Relaxed structures: V5Al

Films of V5Al with (100) faces were cut to different thicknesses. Each has the bulk's composition, and bare surfaces. Indices refer to the conventional cell of the ordered crystal (Cmmm). On the cubic axes of the simpler crystal in which Al and V aren't told apart, (100) is of the type {110}. The in-plane lattice was held at the bulk's, and all atoms relaxed.

V5Al (Cmmm), relaxed in r2SCAN+D3(BJ)-ATM:
{"group": "Cmmm", "cell": {"a": 4.303, "b": 12.324, "c": 3.037}, "sites": [["Al", "2c", 0, 0.5, 0.5], ["V", "2a", 0, 0, 0], ["V", "4i", 0, 0.3207, 0], ["V", "4j", 0, 0.1619, 0.5]]}

The (100) surface of V5Al (Cmmm), 4.3 Å film, relaxed in r2SCAN:
12
Lattice="12.3706 0 0 0 3.0476 0 0 0 15.1454" pbc="T T F"
Al 0 1.524 6.425
V 6.185 0 6.499
V 2.2 0 6.609
V 10.17 0 6.609
V 4.293 1.524 6.739
V 8.078 1.524 6.739
V 1.892 1.524 8.406
V 10.478 1.524 8.406
V 3.985 0 8.536
V 8.386 0 8.536
V 0 0 8.647
Al 6.185 1.524 8.72

The (100) surface of V5Al (Cmmm), 4.3 Å film, relaxed in PBEsol:
12
Lattice="12.2795 0 0 0 3.0273 0 0 0 15.1454" pbc="T T F"
Al 0 1.513 6.399
V 6.14 0 6.548
V 2.205 0 6.598
V 10.074 0 6.598
V 4.256 1.513 6.733
V 8.024 1.513 6.733
V 1.884 1.513 8.413
V 10.396 1.513 8.413
V 3.934 0 8.548
V 8.345 0 8.548
V 0 0 8.598
Al 6.14 1.513 8.746

The (100) surface of V5Al (Cmmm), 4.3 Å film, relaxed in r2SCAN+D3(BJ)-ATM:
12
Lattice="12.323 0 0 0 3.0369 0 0 0 15.1454" pbc="T T F"
Al 0 1.518 6.418
V 6.162 0 6.501
V 2.209 0 6.574
V 10.114 0 6.574
V 4.268 1.518 6.752
V 8.055 1.518 6.752
V 1.893 1.518 8.393
V 10.43 1.518 8.393
V 0 0 8.645
V 3.953 0 8.571
V 8.37 0 8.571
Al 6.162 1.518 8.727

The (100) surface of V5Al (Cmmm), 6.4 Å film, relaxed in r2SCAN:
18
Lattice="12.3706 0 0 0 3.0476 0 0 0 17.2908" pbc="T T F"
V 6.185 0 6.445
Al 0 1.524 6.483
V 2.271 0 6.622
V 10.1 0 6.622
V 4.254 1.524 6.582
V 8.116 1.524 6.582
V 0 0 8.645
V 4.089 0 8.645
V 8.282 0 8.645
V 2.068 1.524 8.645
Al 6.185 1.524 8.645
V 10.303 1.524 8.645
V 2.271 0 10.669
V 10.1 0 10.669
V 4.254 1.524 10.709
V 8.116 1.524 10.709
V 6.185 0 10.846
Al 0 1.524 10.808

The (100) surface of V5Al (Cmmm), 6.4 Å film, relaxed in PBEsol:
18
Lattice="12.2795 0 0 0 3.0273 0 0 0 17.2908" pbc="T T F"
V 6.14 0 6.457
Al 0 1.513 6.487
V 2.262 0 6.634
V 10.018 0 6.634
V 4.221 1.513 6.592
V 8.059 1.513 6.592
V 0 0 8.645
V 4.055 0 8.645
V 8.225 0 8.645
V 2.061 1.513 8.645
Al 6.14 1.513 8.645
V 10.219 1.513 8.645
V 2.262 0 10.657
V 10.018 0 10.657
V 4.221 1.513 10.699
V 8.059 1.513 10.699
V 6.14 0 10.834
Al 0 1.513 10.804

The (100) surface of V5Al (Cmmm), 6.4 Å film, relaxed in r2SCAN+D3(BJ)-ATM:
18
Lattice="12.323 0 0 0 3.0369 0 0 0 17.2908" pbc="T T F"
V 6.162 0 6.449
Al 0 1.518 6.482
V 2.263 0 6.617
V 10.06 0 6.617
V 4.236 1.518 6.581
V 8.087 1.518 6.581
V 0 0 8.645
V 4.07 0 8.645
V 8.253 0 8.645
V 2.061 1.518 8.645
Al 6.162 1.518 8.645
V 10.262 1.518 8.645
V 2.263 0 10.674
V 10.06 0 10.674
V 4.236 1.518 10.709
V 8.087 1.518 10.709
V 6.162 0 10.842
Al 0 1.518 10.808

The (100) surface of V5Al (Cmmm), 8.6 Å film, relaxed in r2SCAN:
24
Lattice="12.3706 0 0 0 3.0476 0 0 0 19.4362" pbc="T T F"
Al 0 1.524 6.456
V 6.185 3.047 6.51
V 2.289 3.047 6.641
V 10.082 3.047 6.641
V 4.272 1.524 6.665
V 8.099 1.524 6.665
V 2.029 1.524 8.581
V 10.341 1.524 8.581
V 0 3.047 8.612
Al 6.185 1.524 8.678
V 4.06 3.047 8.673
V 8.311 3.047 8.673
Al 0 1.524 10.758
V 2.125 3.047 10.763
V 6.185 3.047 10.825
V 10.245 3.047 10.763
V 4.156 1.524 10.855
V 8.215 1.524 10.855
V 1.913 1.524 12.771
V 10.457 1.524 12.771
V 3.897 3.047 12.795
V 8.474 3.047 12.795
V 0 3.047 12.926
Al 6.185 1.524 12.98

The (100) surface of V5Al (Cmmm), 8.6 Å film, relaxed in PBEsol:
24
Lattice="12.2795 0 0 0 3.0273 0 0 0 19.4362" pbc="T T F"
Al 0 1.513 6.454
V 6.14 3.027 6.544
V 4.233 1.513 6.678
V 8.047 1.513 6.678
V 2.283 3.027 6.655
V 9.996 3.027 6.655
V 2.023 1.513 8.591
V 10.257 1.513 8.591
V 0 3.027 8.602
Al 6.14 1.513 8.695
V 4.026 3.027 8.695
V 8.254 3.027 8.695
Al 0 1.513 10.741
V 2.114 3.027 10.741
V 10.165 3.027 10.741
V 4.117 1.513 10.845
V 8.162 1.513 10.845
V 6.14 3.027 10.834
V 1.907 1.513 12.758
V 10.373 1.513 12.758
V 3.857 3.027 12.781
V 8.423 3.027 12.781
V 0 3.027 12.892
Al 6.14 1.513 12.983

The (100) surface of V5Al (Cmmm), 8.6 Å film, relaxed in r2SCAN+D3(BJ)-ATM:
24
Lattice="12.323 0 0 0 3.0369 0 0 0 19.4362" pbc="T T F"
Al 0 1.518 6.457
V 6.162 3.037 6.519
V 2.282 3.037 6.64
V 10.041 3.037 6.64
V 4.253 1.518 6.666
V 8.07 1.518 6.666
V 2.023 1.518 8.586
V 10.3 1.518 8.586
V 0 3.037 8.612
Al 6.162 1.518 8.683
V 4.043 3.037 8.683
V 8.28 3.037 8.683
Al 0 1.518 10.754
V 2.118 3.037 10.754
V 6.162 3.037 10.824
V 10.205 3.037 10.754
V 4.138 1.518 10.851
V 8.185 1.518 10.851
V 1.909 1.518 12.77
V 10.414 1.518 12.77
V 3.88 3.037 12.796
V 8.444 3.037 12.796
V 0 3.037 12.917
Al 6.162 1.518 12.979
